Relaxed structures: Ir2PdSn4

In Ir2PdSn4, one Sn atom in 16 (6-fold site) was replaced by Zn, Cd or Pb. All runs used one cell of 28 atoms, in which the atoms and the lattice relaxed.

Ir2PdSn4 (R-3m), relaxed in r2SCAN+rVV10:
{"group": "R-3m", "cell": {"a": 4.187, "c": 28.152}, "sites": [["Ir", "6c", 0, 0, 0.0979], ["Pd", "3a", 0, 0, 0], ["Sn", "6c", 0, 0, 0.1984], ["Sn", "6c", 0, 0, 0.3825]]}

Ir2PdSn4 (R-3m), relaxed in HSE06:
{"group": "R-3m", "cell": {"a": 4.189, "c": 28.226}, "sites": [["Ir", "6c", 0, 0, 0.0983], ["Pd", "3a", 0, 0, 0], ["Sn", "6c", 0, 0, 0.1983], ["Sn", "6c", 0, 0, 0.3831]]}

Zn substituting for Sn (6-fold site) in Ir2PdSn4 (R-3m), 1 in 16, relaxed in r2SCAN:
{"group": "R3m", "cell": {"a": 8.379, "c": 28.196}, "sites": [["Ir", "3a", 0, 0, 0.401], ["Ir", "3a", 0, 0, 0.5984], ["Ir", "9b", 0.0006, 0.5003, 0.5978], ["Ir", "9b", 0.001, 0.5005, 0.4023], ["Pd", "3a", 0, 0, 0.4994], ["Pd", "9b", 0.0034, 0.5017, 0.5008], ["Sn", "3a", 0, 0, 0.1168], ["Sn", "3a", 0, 0, 0.3007], ["Sn", "3a", 0, 0, 0.6978], ["Sn", "9b", 0.0013, 0.5007, 0.6983], ["Sn", "9b", 0.1672, 0.3344, 0.2155], ["Sn", "9b", 0.1675, 0.3351, 0.4521], ["Sn", "9b", 0.1677, 0.3354, 0.6343], ["Zn", "3a", 0, 0, 0.8829]]}

Zn substituting for Sn (6-fold site) in Ir2PdSn4 (R-3m), 1 in 16, relaxed in PBEsol:
{"group": "R3m", "cell": {"a": 8.345, "c": 28.034}, "sites": [["Ir", "3a", 0, 0, 0.4015], ["Ir", "3a", 0, 0, 0.5979], ["Ir", "9b", 0.0007, 0.5003, 0.4027], ["Ir", "9b", 0.0008, 0.5004, 0.5973], ["Pd", "3a", 0, 0, 0.4994], ["Pd", "9b", 0.004, 0.502, 0.5008], ["Sn", "3a", 0, 0, 0.1178], ["Sn", "3a", 0, 0, 0.3006], ["Sn", "3a", 0, 0, 0.698], ["Sn", "9b", 0.0012, 0.5006, 0.6984], ["Sn", "9b", 0.1671, 0.3342, 0.215], ["Sn", "9b", 0.1675, 0.335, 0.4525], ["Sn", "9b", 0.1676, 0.3353, 0.6341], ["Zn", "3a", 0, 0, 0.8827]]}

Zn substituting for Sn (6-fold site) in Ir2PdSn4 (R-3m), 1 in 16, relaxed in HSE06:
{"group": "R3m", "cell": {"a": 8.347, "c": 28.207}, "sites": [["Ir", "3a", 0, 0, 0.0992], ["Ir", "3a", 0, 0, 0.9015], ["Ir", "9b", 0.1672, 0.3344, 0.2352], ["Ir", "9b", 0.1673, 0.3346, 0.4312], ["Pd", "3a", 0, 0, 0.0005], ["Pd", "9b", 0.1667, 0.3334, 0.3328], ["Sn", "3a", 0, 0, 0.1993], ["Sn", "3a", 0, 0, 0.3843], ["Sn", "3a", 0, 0, 0.8022], ["Sn", "9b", 0.0003, 0.5001, 0.6173], ["Sn", "9b", 0.0014, 0.5007, 0.3815], ["Sn", "9b", 0.0014, 0.5007, 0.1986], ["Sn", "9b", 0.1673, 0.3346, 0.1351], ["Zn", "3a", 0, 0, 0.618]]}

Cd substituting for Sn (6-fold site) in Ir2PdSn4 (R-3m), 1 in 16, relaxed in r2SCAN:
{"group": "R3m", "cell": {"a": 8.413, "c": 28.217}, "sites": [["Cd", "3a", 0, 0, 0.6203], ["Ir", "3a", 0, 0, 0.0985], ["Ir", "3a", 0, 0, 0.9018], ["Ir", "9b", 0.0048, 0.5024, 0.9011], ["Ir", "9b", 0.1679, 0.3359, 0.4315], ["Pd", "3a", 0, 0, 0.0002], ["Pd", "9b", 0.0103, 0.5051, 0], ["Sn", "3a", 0, 0, 0.1976], ["Sn", "3a", 0, 0, 0.3855], ["Sn", "3a", 0, 0, 0.8028], ["Sn", "9b", 0.0004, 0.5002, 0.6172], ["Sn", "9b", 0.0017, 0.5008, 0.381], ["Sn", "9b", 0.0023, 0.5011, 0.1991], ["Sn", "9b", 0.1672, 0.3345, 0.1345]]}

Cd substituting for Sn (6-fold site) in Ir2PdSn4 (R-3m), 1 in 16, relaxed in PBEsol:
{"group": "R3m", "cell": {"a": 8.379, "c": 28.036}, "sites": [["Cd", "3a", 0, 0, 0.8798], ["Ir", "3a", 0, 0, 0.402], ["Ir", "3a", 0, 0, 0.5978], ["Ir", "9b", 0.0025, 0.5012, 0.4022], ["Ir", "9b", 0.1691, 0.3382, 0.9317], ["Pd", "3a", 0, 0, 0.4997], ["Pd", "9b", 0.1713, 0.3426, 0.8334], ["Sn", "3a", 0, 0, 0.1154], ["Sn", "3a", 0, 0, 0.3024], ["Sn", "3a", 0, 0, 0.6973], ["Sn", "9b", 0.0011, 0.5005, 0.6989], ["Sn", "9b", 0.167, 0.334, 0.2155], ["Sn", "9b", 0.1677, 0.3354, 0.4529], ["Sn", "9b", 0.1679, 0.3358, 0.6339]]}

Cd substituting for Sn (6-fold site) in Ir2PdSn4 (R-3m), 1 in 16, relaxed in HSE06:
{"group": "R3m", "cell": {"a": 8.379, "c": 28.229}, "sites": [["Cd", "3a", 0, 0, 0.3793], ["Ir", "3a", 0, 0, 0.0983], ["Ir", "3a", 0, 0, 0.9013], ["Ir", "9b", 0.0029, 0.5015, 0.9018], ["Ir", "9b", 0.1687, 0.3373, 0.4325], ["Pd", "3a", 0, 0, 0.9998], ["Pd", "9b", 0.1731, 0.3463, 0.3332], ["Sn", "3a", 0, 0, 0.1971], ["Sn", "3a", 0, 0, 0.6134], ["Sn", "3a", 0, 0, 0.8023], ["Sn", "9b", 0.0012, 0.5006, 0.1987], ["Sn", "9b", 0.1667, 0.3334, 0.7167], ["Sn", "9b", 0.1673, 0.3346, 0.952], ["Sn", "9b", 0.1675, 0.3351, 0.1346]]}

Pb substituting for Sn (6-fold site) in Ir2PdSn4 (R-3m), 1 in 16, relaxed in r2SCAN:
{"group": "R3m", "cell": {"a": 8.435, "c": 28.249}, "sites": [["Ir", "3a", 0, 0, 0.4019], ["Ir", "3a", 0, 0, 0.5981], ["Ir", "9b", 0.0017, 0.5009, 0.4019], ["Ir", "9b", 0.1685, 0.337, 0.9323], ["Pb", "3a", 0, 0, 0.8799], ["Pd", "3a", 0, 0, 0.5003], ["Pd", "9b", 0.1721, 0.3443, 0.833], ["Sn", "3a", 0, 0, 0.1153], ["Sn", "3a", 0, 0, 0.3024], ["Sn", "3a", 0, 0, 0.6979], ["Sn", "9b", 0.0004, 0.5002, 0.8833], ["Sn", "9b", 0.0006, 0.5003, 0.6989], ["Sn", "9b", 0.0017, 0.5008, 0.1171], ["Sn", "9b", 0.1668, 0.3337, 0.6349]]}

Pb substituting for Sn (6-fold site) in Ir2PdSn4 (R-3m), 1 in 16, relaxed in PBEsol:
{"group": "R3m", "cell": {"a": 8.401, "c": 28.074}, "sites": [["Ir", "3a", 0, 0, 0.4024], ["Ir", "3a", 0, 0, 0.5977], ["Ir", "9b", 0.004, 0.502, 0.4016], ["Ir", "9b", 0.1675, 0.3351, 0.931], ["Pb", "3a", 0, 0, 0.1203], ["Pd", "3a", 0, 0, 0.4998], ["Pd", "9b", 0.0101, 0.505, 0.5004], ["Sn", "3a", 0, 0, 0.302], ["Sn", "3a", 0, 0, 0.6976], ["Sn", "3a", 0, 0, 0.8839], ["Sn", "9b", 0.0005, 0.5002, 0.6987], ["Sn", "9b", 0.1668, 0.3335, 0.4507], ["Sn", "9b", 0.167, 0.334, 0.6343], ["Sn", "9b", 0.1673, 0.3346, 0.2155]]}

Pb substituting for Sn (6-fold site) in Ir2PdSn4 (R-3m), 1 in 16, relaxed in r2SCAN+rVV10:
{"group": "R3m", "cell": {"a": 8.399, "c": 28.147}, "sites": [["Ir", "3a", 0, 0, 0.098], ["Ir", "3a", 0, 0, 0.902], ["Ir", "9b", 0.0037, 0.5018, 0.9012], ["Ir", "9b", 0.1676, 0.3352, 0.4314], ["Pb", "3a", 0, 0, 0.6202], ["Pd", "3a", 0, 0, 0.9997], ["Pd", "9b", 0.0107, 0.5054, 0.0004], ["Sn", "3a", 0, 0, 0.1975], ["Sn", "3a", 0, 0, 0.3844], ["Sn", "3a", 0, 0, 0.8022], ["Sn", "9b", 0.0004, 0.5002, 0.1984], ["Sn", "9b", 0.1668, 0.3335, 0.9503], ["Sn", "9b", 0.167, 0.334, 0.1345], ["Sn", "9b", 0.1674, 0.3348, 0.7159]]}

Pb substituting for Sn (6-fold site) in Ir2PdSn4 (R-3m), 1 in 16, relaxed in HSE06:
{"group": "R3m", "cell": {"a": 8.401, "c": 28.228}, "sites": [["Ir", "3a", 0, 0, 0.4017], ["Ir", "3a", 0, 0, 0.5984], ["Ir", "9b", 0.0034, 0.5017, 0.4008], ["Ir", "9b", 0.1677, 0.3353, 0.9317], ["Pb", "3a", 0, 0, 0.1198], ["Pd", "3a", 0, 0, 0.4997], ["Pd", "9b", 0.0113, 0.5056, 0.5003], ["Sn", "3a", 0, 0, 0.3024], ["Sn", "3a", 0, 0, 0.6975], ["Sn", "3a", 0, 0, 0.8852], ["Sn", "9b", 0.0003, 0.5001, 0.6982], ["Sn", "9b", 0.1668, 0.3336, 0.4496], ["Sn", "9b", 0.167, 0.3341, 0.6346], ["Sn", "9b", 0.1675, 0.3349, 0.2165]]}
